Crystal record: RhCoAl2 (Fm-3m)

This crystal was derived from IrCoAl2 (Fm-3m) by replacing Ir by Rh.

We optimised the atoms and lattice with plane-wave PBEsol in GPAW, keeping the symmetry. For comparison we relaxed it with the machine-learned potential SevenNet-0.

Computing times, on virtual CPUs of a shared Intel Xeon server
Method | k-points | One run
PBEsol (GPAW) | 11×11×11 | 41 s on 2 CPUs
r2SCAN (GPAW) | 11×11×11 | 1.8 min on 2 CPUs
SevenNet-0 | n/a | under 1 s on 1 CPU
One run is the wall time to compute the 4-atom cell from scratch, at fixed geometry with those k-points, plus any analysis of its bands, orbitals and charges, which differs between methods.

The properties listed below are for a state with no moment on Co. The Fermi velocity is from interpolated bands, which at times puts it 10 to 20% too low. The density of states is a broadened average over interpolated bands, and can be 20% or more from the value at the Fermi level itself.

The crystal is cubic (Fm-3m). Its primitive cell in POSCAR format:
RhCoAl2
1.0
0 2.9139 2.9139
2.9139 0 2.9139
2.9139 2.9139 0
Al Co Rh
2 1 1
Direct
0.25 0.25 0.25
0.75 0.75 0.75
0 0 0
0.5 0.5 0.5

Formation energy (eV/atom): PBEsol gives −0.809, SevenNet-0 gives −0.857
Volume per atom (Å³): PBEsol gives 12.37, SevenNet-0 gives 12.72
Bulk modulus (GPa): SevenNet-0 gives 189
Density of states at E_F (states/eV per atom): PBEsol gives 0.40
Highest phonon at Γ (cm⁻¹): PBEsol gives 349, SevenNet-0 gives 283
Mean Fermi velocity (10⁵ m/s): PBEsol gives 3.7

It has no band gap in PBEsol, and the states at the Fermi level are mainly Co d and Rh d.

At 0 K, PBEsol finds no imaginary vibration at the zone centre.